Mg2Nb2O7 (C2/m)

Mg2Nb2O7 was derived from Ca2Nb2O7 (C2/m) by replacing Ca by Mg.

Our DFT code relaxed the cell in r2SCAN, with our DFT code's soft PAW datasets, plane waves to 500 eV, Gaussian smearing of 0.02 eV. That geometry also served for the hybrid HSE06 (our DFT code). A copy was also relaxed with PBEsol (our DFT code).

Computing times, on virtual CPUs of a shared AMD EPYC server
Method | k-points | One run
r2SCAN (our DFT code) | 5×5×5 | 51 s on 1 CPU
PBEsol (our DFT code) | 5×5×5 | 19 s on 1 CPU
rSCAN (VASP) | 5×5×5 | not given
HSE06 (our DFT code) | 3×3×3 | 46 s on 1 CPU
CAM-B3LYP (our DFT code) | 3×3×3 | 55 s on 1 CPU
One run is the wall time to compute the 11-atom cell from scratch, at fixed geometry with those k-points, plus any analysis of its bands, orbitals and charges, which differs between methods.

{"space_group": "C2/m (No. 12)", "abc_angstrom": [6.596, 8.725, 5.274], "angles": [90, 102.08, 90], "sites": [["O", "2c", 0, 0, 0.5], ["O", "4i", 0.5605, 0, 0.2717], ["O", "8j", 0.2218, 0.1759, 0.1985], ["Mg", "4g", 0, 0.3155, 0], ["Nb", "4i", 0.2536, 0, 0.3903]]}

At 0 K, r2SCAN finds it unstable, with imaginary vibration at the zone centre (down to 50i cm⁻¹), though PBEsol finds no imaginary vibration at the zone centre.

Property | Method and value
Band gap (eV) | r2SCAN gives 3.90, HSE06 gives 4.98, PBEsol gives 3.40
Formation energy (eV/atom) | r2SCAN gives −2.933, PBEsol gives −2.738
Volume per atom (Å³) | r2SCAN gives 13.49, PBEsol gives 13.47
Mean static permittivity | PBEsol gives 18.6
Bulk modulus (GPa) | PBEsol gives 107
Harmonic-mean electron mass (m_e) | r2SCAN gives 2.010, PBEsol gives 1.876

In r2SCAN the gap is indirect; the valence edge is mainly O p; the conduction edge is mainly Nb d. CAM-B3LYP typically makes a semiconductor's gap 2.5 eV too wide. The hybrid CAM-B3LYP in our DFT code disagrees on the band gap, giving 8.19 eV.